Relaxed structures: ZrTaMo14

One point defect at a time was put into ZrTaMo14: Mo vacancy (site 1 of 6); Mo vacancy (site 4 of 6); He interstitial. The perfect cell has 32 atoms. Its lattice was held, and the atoms relaxed.

ZrTaMo14 (Cmmm), relaxed in r2SCAN:
{"group": "Cmmm", "cell": {"a": 6.355, "b": 8.985, "c": 9.005}, "sites": [["Mo", "2c", 0, 0.5, 0.5], ["Mo", "2d", 0, 0, 0.5], ["Mo", "4e", 0.25, 0.25, 0], ["Mo", "4f", 0.25, 0.25, 0.5], ["Mo", "8n", 0, 0.251, 0.2528], ["Mo", "8o", 0.2483, 0.5, 0.2585], ["Ta", "2b", 0, 0.5, 0], ["Zr", "2a", 0, 0, 0]]}

ZrTaMo14 (Cmmm), relaxed in PBEsol:
{"group": "Cmmm", "cell": {"a": 6.309, "b": 8.922, "c": 8.944}, "sites": [["Mo", "2c", 0, 0.5, 0.5], ["Mo", "2d", 0, 0, 0.5], ["Mo", "4e", 0.25, 0.25, 0], ["Mo", "4f", 0.25, 0.25, 0.5], ["Mo", "8n", 0, 0.2509, 0.2529], ["Mo", "8o", 0.2485, 0.5, 0.258], ["Ta", "2b", 0, 0.5, 0], ["Zr", "2a", 0, 0, 0]]}

A neutral Mo vacancy (site 1 of 6) in ZrTaMo14 (Cmmm), 32-atom cell, relaxed in r2SCAN:
{"group": "Immm", "cell": {"a": 6.355, "b": 8.985, "c": 18.01}, "sites": [["Mo", "2a", 0, 0, 0], ["Mo", "2b", 0, 0.5, 0.5], ["Mo", "2c", 0, 0, 0.5], ["Mo", "8k", 0.25, 0.25, 0.25], ["Mo", "8l", 0, 0.2501, 0.3768], ["Mo", "8l", 0, 0.2534, 0.1216], ["Mo", "8m", 0.246, 0.5, 0.119], ["Mo", "8m", 0.247, 0.5, 0.3794], ["Mo", "8n", 0.2489, 0.2514, 0], ["Ta", "4j", 0, 0.5, 0.2493], ["Zr", "4i", 0, 0, 0.2485]]}

A neutral Mo vacancy (site 1 of 6) in ZrTaMo14 (Cmmm), 32-atom cell, relaxed in PBEsol:
{"group": "Immm", "cell": {"a": 6.309, "b": 8.922, "c": 17.888}, "sites": [["Mo", "2a", 0, 0, 0], ["Mo", "2b", 0, 0.5, 0.5], ["Mo", "2c", 0, 0, 0.5], ["Mo", "8k", 0.25, 0.25, 0.25], ["Mo", "8l", 0, 0.2501, 0.377], ["Mo", "8l", 0, 0.2531, 0.1218], ["Mo", "8m", 0.2465, 0.5, 0.1192], ["Mo", "8m", 0.2475, 0.5, 0.379], ["Mo", "8n", 0.2485, 0.2515, 0], ["Ta", "4j", 0, 0.5, 0.2493], ["Zr", "4i", 0, 0, 0.249]]}

A neutral Mo vacancy (site 4 of 6) in ZrTaMo14 (Cmmm), 32-atom cell, relaxed in r2SCAN:
{"group": "C2/m", "cell": {"a": 11.006, "b": 18.01, "c": 6.355, "beta": 125.27}, "sites": [["Mo", "2a", 0, 0, 0], ["Mo", "2b", 0, 0.5, 0], ["Mo", "2d", 0, 0.5, 0.5], ["Mo", "4g", 0, 0.2508, 0], ["Mo", "4h", 0, 0.2498, 0.5], ["Mo", "4i", 0.2487, 0, 0.9979], ["Mo", "4i", 0.2489, 0, 0.4991], ["Mo", "8j", 0.001, 0.1229, 0.2537], ["Mo", "8j", 0.0012, 0.3762, 0.2523], ["Mo", "8j", 0.2457, 0.1188, 0.7446], ["Mo", "8j", 0.2496, 0.1202, 0.2519], ["Ta", "4f", 0.25, 0.25, 0.5], ["Zr", "4e", 0.25, 0.25, 0]]}

A neutral Mo vacancy (site 4 of 6) in ZrTaMo14 (Cmmm), 32-atom cell, relaxed in PBEsol:
{"group": "C2/m", "cell": {"a": 10.927, "b": 17.888, "c": 6.309, "beta": 125.27}, "sites": [["Mo", "2a", 0, 0, 0], ["Mo", "2b", 0, 0.5, 0], ["Mo", "2d", 0, 0.5, 0.5], ["Mo", "4g", 0, 0.2503, 0], ["Mo", "4h", 0, 0.2498, 0.5], ["Mo", "4i", 0.2485, 0, 0.9975], ["Mo", "4i", 0.2487, 0, 0.4991], ["Mo", "8j", 0.001, 0.1227, 0.2537], ["Mo", "8j", 0.0012, 0.3763, 0.2521], ["Mo", "8j", 0.2463, 0.1192, 0.7453], ["Mo", "8j", 0.2495, 0.1203, 0.2515], ["Ta", "4f", 0.25, 0.25, 0.5], ["Zr", "4e", 0.25, 0.25, 0]]}

A neutral He interstitial in ZrTaMo14 (Cmmm), 32-atom cell, relaxed in r2SCAN:
33
Lattice="6.3552 0 0 0 -8.9851 0 -3.1776 4.4925 -9.0051" pbc="T T T"
Ta 0.006 -4.497 -8.992
Ta -3.172 -0.004 -9.001
Zr 3.184 -4.497 -8.879
Mo 0.006 -2.251 -6.75
Mo 0.006 2.242 -6.75
Mo -1.562 -4.497 -6.667
Mo 1.574 -4.497 -6.667
Mo 3.184 -2.235 -6.735
Mo -1.597 -0.004 -6.704
Mo 1.609 -0.004 -6.704
Mo 3.184 2.226 -6.735
Mo 3.184 -0.004 -4.564
Mo 0.006 -4.497 -4.534
Mo 3.184 -4.497 -4.518
Mo -1.579 -2.253 -4.524
Mo 1.591 -2.253 -4.524
Mo 0.006 -0.004 -4.542
Mo -1.579 2.244 -4.524
Mo 1.591 2.244 -4.524
Mo 1.737 -0.004 -2.38
Mo 4.631 -0.004 -2.38
Mo 3.184 -6.736 -2.302
Mo 0.006 -6.65 -2.306
Mo 1.587 -4.497 -2.342
Mo 4.78 -4.497 -2.342
Mo 0.006 -2.344 -2.306
Mo 3.184 -2.257 -2.302
He 0.006 -0.004 -1.769
Mo 1.596 -6.744 -0.011
Mo 4.771 -6.744 -0.011
Zr 3.184 -4.497 -0.021
Mo 1.596 -2.25 -0.011
Mo 4.771 -2.25 -0.011

A neutral He interstitial in ZrTaMo14 (Cmmm), 32-atom cell, relaxed in PBEsol:
33
Lattice="6.3093 0 0 0 -8.9216 0 -3.1546 4.4608 -8.944" pbc="T T T"
Ta 0.006 -4.465 -8.929
Zr 3.161 -4.465 -8.819
Mo 0.006 -2.234 -6.703
Mo 3.161 -2.219 -6.69
Mo -1.583 -0.004 -6.664
Mo 1.595 -0.004 -6.664
Mo 0.006 2.226 -6.703
Mo 3.161 2.211 -6.69
Mo -1.551 -4.465 -6.624
Mo 1.563 -4.465 -6.624
Mo 0.006 -4.465 -4.5
Mo 3.161 -4.465 -4.488
Mo -1.569 -2.236 -4.494
Mo 1.58 -2.236 -4.494
Mo 0.006 -0.004 -4.511
Mo 3.161 -0.004 -4.539
Mo -1.569 2.228 -4.494
Mo 1.58 2.228 -4.494
Mo 1.725 -0.004 -2.363
Mo 4.596 -0.004 -2.363
Mo 3.161 -6.684 -2.285
Mo 0.006 -6.608 -2.29
Mo 1.579 -4.465 -2.321
Mo 4.742 -4.465 -2.321
Mo 0.006 -2.322 -2.29
Mo 3.161 -2.246 -2.285
He 0.006 -0.004 -1.757
Mo 1.586 -6.696 -0.01
Mo 4.735 -6.696 -0.01
Ta 0.006 -4.465 0
Zr 3.161 -4.465 -0.019
Mo 1.586 -2.234 -0.01
Mo 4.735 -2.234 -0.01
